Crystal record: ZrW2VSi4 (C2/m)

ZrW2VSi4 was derived from ZrW2MoC4 (C2/m; itself made from TaNbC2 by substitution) by replacing C by Si, then replacing Mo by V.

How was it computed?
PBEsol: plane-wave DFT (GPAW), gave the structure
PET-OMat-S: machine-learned potential, relaxed for itself
r2SCAN: meta-GGA DFT (Quantum ESPRESSO), at the PBEsol geometry
MVS: meta-GGA DFT (VASP), at the PBEsol geometry

Computing times, on virtual CPUs of a shared Intel Xeon server
Method | k-points | One run
PBEsol (GPAW) | 9×9×6 | 2.1 min on 6 CPUs
r2SCAN (Quantum ESPRESSO) | 9×9×6 | not given
MVS (VASP) | 9×9×6 | not given
RPA@r2SCAN (VASP) | n/a | not given
PET-OMat-S | n/a | under 1 s on 1 CPU
One run is the wall time to compute the 8-atom cell from scratch, at fixed geometry with those k-points, plus any analysis of its bands, orbitals and charges, which differs between methods. The RPA's time for a cell covers about twenty starts of its program, on the primitive cell and several k-meshes, which count as one run.

A machine-learned potential finds that this structure, once disturbed, distorts and gains at least 118 meV per atom. MVS is the meta-GGA “made very simple”, a forerunner of SCAN. The density of states is a broadened average over interpolated bands, and can be 20% or more from the value at the Fermi level itself.

Where are the atoms?
data_ZrW2VSi4
_symmetry_space_group_name_H-M 'C2/m'
_symmetry_Int_Tables_number 12
_cell_length_a 8.811
_cell_length_b 4.203
_cell_length_c 6.588
_cell_angle_alpha 90
_cell_angle_beta 96.03
_cell_angle_gamma 90
loop_
_atom_site_label
_atom_site_fract_x
_atom_site_fract_y
_atom_site_fract_z
Si1 0.8112 0 0.1055
Si2 0.5945 0 0.3736
Zr1 0 0.5 0
V1 0 0 0.5
W1 0.2494 0 0.2971

What does the calculation predict?
Formation energy (eV/atom): PBEsol gives −0.167, PET-OMat-S gives −0.090
Volume per atom (Å³): PBEsol gives 15.16, PET-OMat-S gives 15.46
Bulk modulus (GPa): PET-OMat-S gives 168
Density of states at E_F (states/eV per atom): PBEsol gives 0.65, r2SCAN gives 0.55, MVS gives 0.55

It has no band gap in PBEsol, and the states at the Fermi level are mainly V d and W d.

What is known of its stability?
At 0 K, PET-OMat-S finds it unstable, with imaginary vibration at the zone centre (down to 148i cm⁻¹). The RPA's numerical error is about 5 meV per atom in a crystal with a clear gap and 15 in one without, or at times three times that, so it doesn't resolve smaller differences. In RPA@r2SCAN (VASP), at the PBEsol geometry and so with some strain energy, this crystal's formation energy from the elements is −0.047 eV/atom.